Relaxed structures: Mn9InGa2

Biaxial strain was applied to Mn9InGa2 in the (0001) plane. Positive strain is tensile. The atoms and the rest of the lattice relaxed, so that the only stress is the imposed one.

Mn9InGa2 (P-62m), -1% biaxial strain in the (0001) plane, spin-polarized, relaxed in PBEsol (VASP) (doubtful):
{"group": "P-62m", "cell": {"a": 4.46, "c": 8.138}, "sites": [["Ga", "2c", "1/3", "2/3", 0], ["In", "1a", 0, 0, 0], ["Mn", "1b", 0, 0, 0.5], ["Mn", "2d", "1/3", "2/3", 0.5], ["Mn", "6i", 0, 0.3391, 0.2683]]}

Mn9InGa2 (P-62m), +1% biaxial strain in the (0001) plane, spin-polarized, relaxed in PBEsol (VASP) (doubtful):
{"group": "P-62m", "cell": {"a": 4.55, "c": 8.024}, "sites": [["Ga", "2c", "1/3", "2/3", 0], ["In", "1a", 0, 0, 0], ["Mn", "1b", 0, 0, 0.5], ["Mn", "2d", "1/3", "2/3", 0.5], ["Mn", "6i", 0, 0.6594, 0.2683]]}

Mn9InGa2 (P-62m), +2% biaxial strain in the (0001) plane, spin-polarized, relaxed in PBEsol (VASP) (doubtful):
{"group": "P-62m", "cell": {"a": 4.595, "c": 7.967}, "sites": [["Ga", "2c", "1/3", "2/3", 0], ["In", "1a", 0, 0, 0], ["Mn", "1b", 0, 0, 0.5], ["Mn", "2d", "1/3", "2/3", 0.5], ["Mn", "6i", 0, 0.3416, 0.2684]]}

Mn9InGa2 (P-62m), +2% biaxial strain in the (0001) plane, other dimensions held, spin-polarized, relaxed in PBEsol (VASP) (doubtful):
{"group": "P-62m", "cell": {"a": 4.595, "c": 8.082}, "sites": [["Ga", "2c", "1/3", "2/3", 0], ["In", "1a", 0, 0, 0], ["Mn", "1b", 0, 0, 0.5], ["Mn", "2d", "1/3", "2/3", 0.5], ["Mn", "6i", 0, 0.342, 0.2684]]}
